Computed properties of Ti4W3Al (Pmmm)

Ti4W3Al was modelled from Ta4W3Al (Pmmm) by replacing Ta by Ti.

We optimised the atoms and lattice with plane-wave r2SCAN, keeping the symmetry. For comparison we relaxed it with the hybrid HSE06.

Computing times, on virtual CPUs of a shared AMD EPYC server
Method | k-points | One run
r2SCAN | 11×8×4 | 57 s on 1 CPU
r2SCAN+SOC | 11×8×4 | 63 s on 2 CPUs
HSE06 | 9×7×3 | 38 s on 4 CPUs
One run is the wall time to compute the 8-atom cell from scratch, at fixed geometry with those k-points, plus any analysis of its bands, orbitals and charges, which differs between methods.

The resistivity is only the part that phonons cause in a perfect, ordered crystal, by the Boltzmann equation with harmonic phonons and no thermal expansion. In tests, half of 74 compounds measured 1.1 to 2 times r2SCAN's value, or 1.2 to 2.1 times PBEsol's, in part from their defects. A quarter measured more, carbides often several times as much, and a few about a third less than was computed. Spin-orbit coupling is left out, and can matter with W: in tests with Ta, W, Re, Ir and Pt, leaving it out put the resistivity 4 to 36% low. With a mean free path under about 3 nm a real metal's resistivity begins to saturate. That is left out, and may be why PBEsol puts titanium's and vanadium's about 25% high. Vanadium's is 60% high in r2SCAN, which makes its coupling too strong. The mean over directions is the inverse of the mean conductivity, and is near a polycrystal's value. HSE06 tends to make a metal's bands too wide and its moments too large, so a GGA is often nearer to measurement.

The crystal is orthorhombic (Pmmm). Its primitive cell in POSCAR format:
Ti4W3Al
1.0
3.2273 0 0
0 4.5361 0
0 0 8.7268
Al Ti W
1 4 3
Direct
0.5 0.5 0.5
0 0 0
0 0 0.5
0 0.5 0.2382
0 0.5 0.7618
0.5 0.5 0
0.5 0 0.2538
0.5 0 0.7462

At 0 K, r2SCAN finds no imaginary vibration in a supercell of 192 atoms.

Property | r2SCAN | HSE06
Formation energy (eV/atom) | −0.076 | −0.038
Volume per atom (Å³) | 15.97 | 15.92
Resistivity from phonons at 300 K (mean over directions), in μΩ cm | 43.2 | n/a

It has no band gap in r2SCAN, and the states at the Fermi level are mainly Ti d and W d. It has none in HSE06 either.